Relaxed structures: InNbC2

The Nb and In atoms of InNbC2 were arranged in different patterns on the sites that they share. All patterns used one cell of 16 atoms with 8 of these sites, and the atoms and the lattice relaxed.

InNbC2 (P3m1), P3m1 order with 25% unlike pairs, relaxed in PBEsol (VASP):
{"group": "P3m1", "cell": {"a": 3.624, "c": 20.916}, "sites": [["C", "1a", 0, 0, 0.1139], ["C", "1a", 0, 0, 0.6296], ["C", "1b", "1/3", "2/3", 0.0152], ["C", "1b", "1/3", "2/3", 0.2238], ["C", "1b", "1/3", "2/3", 0.5157], ["C", "1b", "1/3", "2/3", 0.796], ["C", "1c", "2/3", "1/3", 0.3684], ["C", "1c", "2/3", "1/3", 0.9144], ["In", "1b", "1/3", "2/3", 0.397], ["In", "1b", "1/3", "2/3", 0.6529], ["In", "1c", "2/3", "1/3", 0.2618], ["In", "1c", "2/3", "1/3", 0.7837], ["Nb", "1a", 0, 0, 0.0155], ["Nb", "1a", 0, 0, 0.5332], ["Nb", "1b", "1/3", "2/3", 0.1285], ["Nb", "1b", "1/3", "2/3", 0.8985]]}

InNbC2 (P3m1), P3m1 order with 12% unlike pairs, relaxed in PBEsol (VASP):
{"group": "P3m1", "cell": {"a": 3.616, "c": 20.892}, "sites": [["C", "1a", 0, 0, 0.1195], ["C", "1a", 0, 0, 0.6381], ["C", "1b", "1/3", "2/3", 0.0233], ["C", "1b", "1/3", "2/3", 0.2323], ["C", "1b", "1/3", "2/3", 0.4936], ["C", "1b", "1/3", "2/3", 0.8057], ["C", "1c", "2/3", "1/3", 0.3493], ["C", "1c", "2/3", "1/3", 0.9268], ["In", "1a", 0, 0, 0.5277], ["In", "1b", "1/3", "2/3", 0.3878], ["In", "1b", "1/3", "2/3", 0.6554], ["In", "1c", "2/3", "1/3", 0.7833], ["Nb", "1a", 0, 0, 0.0166], ["Nb", "1b", "1/3", "2/3", 0.1258], ["Nb", "1b", "1/3", "2/3", 0.906], ["Nb", "1c", "2/3", "1/3", 0.2569]]}
